Tetragonal AuCuInGaTe4 from first principles

This crystal was derived from AgCuInGaTe4 (I-4) by replacing Ag by Au.

We optimised the atoms and lattice with plane-wave r2SCAN in our DFT code, keeping the symmetry. For comparison we relaxed it with the hybrid HSE06 (our DFT code), PBEsol (our DFT code) and r2SCAN+rVV10+SOC (our DFT code).

Computing times, on virtual CPUs of a shared AMD EPYC server
Method | k-points | One run
r2SCAN (our DFT code) | 6×6×6 | 2.1 min on 1 CPU
r2SCAN (VASP) | 6×6×6 | not given
PBEsol (our DFT code) | 6×6×6 | 77 s on 1 CPU
r2SCAN+rVV10+SOC (our DFT code) | 6×6×6 | 2.1 min on 2 CPUs
HSE06 (our DFT code) | 3×3×3 | 82 s on 1 CPU
HISS+SOC (our DFT code) | 3×3×3 | 3.6 min on 4 CPUs
One run is the wall time to compute the 8-atom cell from scratch, at fixed geometry with those k-points, plus any analysis of its bands, orbitals and charges, which differs between methods. Semilocal runs correct the energies, forces and stresses of HSE06 (our DFT code) and HISS+SOC (our DFT code) for a coarse k-mesh, and a single run's time leaves them out.

The HSE06 k-mesh is coarse, which can put its gap about 0.05 eV off.

The crystal is tetragonal (I-4). Its primitive cell in POSCAR format:
AuCuInGaTe4
1.0
-3.124 3.124 6.1793
3.124 -3.124 6.1793
3.124 3.124 -6.1793
Cu Ga Au In Te
1 1 1 1 4
Direct
0.25 0.75 0.5
0.5 0.5 0
0 0 0
0.75 0.25 0.5
0.1488 0.6368 0.0347
0.3632 0.398 0.5121
0.602 0.1141 0.9653
0.8859 0.8512 0.4879

In has 4 Te at 2.83 Å; Ga has 4 Te at 2.65 Å; Cu has 4 Te at 2.58 Å.

Property | Method and value
Band gap (eV) | r2SCAN gives 0.17, HSE06 gives 0.70, PBEsol gives 0.00, r2SCAN+rVV10+SOC gives 0.05
Formation energy (eV/atom) | r2SCAN gives −0.318, HSE06 gives −0.379, PBEsol gives −0.201, r2SCAN+rVV10+SOC gives −0.270
Volume per atom (Å³) | r2SCAN gives 30.15, HSE06 gives 30.31, PBEsol gives 29.51, r2SCAN+rVV10+SOC gives 29.60
Bulk modulus (GPa) | PBEsol gives 53
Harmonic-mean electron mass (m_e) | HSE06 gives 0.058
Harmonic-mean hole mass (m_e) | HSE06 gives 0.14
Shear modulus (GPa) | PBEsol gives 21

The r2SCAN gap is so narrow that the bands may be crossed or inverted.

At 0 K, r2SCAN finds no imaginary vibration at the zone centre.